MnCoTi2O6 (R3)

This crystal was built from MnFeTi2O6 (R3; itself made from BiFeO3 by substitution) by replacing Fe by Co.

We optimised the atoms and lattice with plane-wave PBEsol in VASP, keeping the symmetry. We then ran r2SCAN (VASP) on the result. For comparison we relaxed it with the machine-learned potential MACE-MPA-0.

Computing times, on virtual CPUs of a shared server
Method | k-points | One run
PBEsol (VASP) | 7×7×7 | 3.7 min on 4 CPUs
r2SCAN (VASP) | 7×7×7 | 4.9 min on 16 CPUs
MACE-MPA-0 | n/a | under 1 s on 1 CPU
One run is the wall time to compute the 10-atom cell from scratch, at fixed geometry with those k-points, plus any analysis of its bands, orbitals and charges, which differs between methods.

PBEsol often misses the gap of magnetic compounds like this one. The formation energy's elemental references include antiferromagnetic fcc Mn. Bulk MnCoTi2O6 was computed with parallel spins. At its relaxed geometry under PBEsol, one antiparallel start ends about 75 meV per magnetic atom lower, so the moment, gap and stability given are not the ground state's.

data_MnCoTi2O6
_symmetry_space_group_name_H-M 'R3'
_symmetry_Int_Tables_number 146
_cell_length_a 4.89
_cell_length_b 4.89
_cell_length_c 13.949
_cell_angle_alpha 90
_cell_angle_beta 90
_cell_angle_gamma 120
loop_
_atom_site_label
_atom_site_fract_x
_atom_site_fract_y
_atom_site_fract_z
O1 0.3348 0.3273 0.2193
O2 0.0307 0.3522 0.0481
Ti1 0 0 0.4833
Ti2 0 0 0.9784
Mn1 0 0 0.2931
Co1 0 0 0.7889

Ti has 6 O at 1.92 to 2.07 Å; Mn has 6 O at 1.92 to 1.95 Å; Co has 6 O at 2.02 to 2.10 Å.

At 0 K, MACE-MPA-0 finds no imaginary vibration in a supercell of 80 atoms.

Property | Method and value
Formation energy (eV/atom) | PBEsol gives −2.312
Spin moment per atom (μB) | PBEsol gives 0.40, r2SCAN gives 0.60
Volume per atom (Å³) | PBEsol gives 9.63, MACE-MPA-0 gives 11.08
Bulk modulus (GPa) | MACE-MPA-0 gives 147

It has no band gap in PBEsol.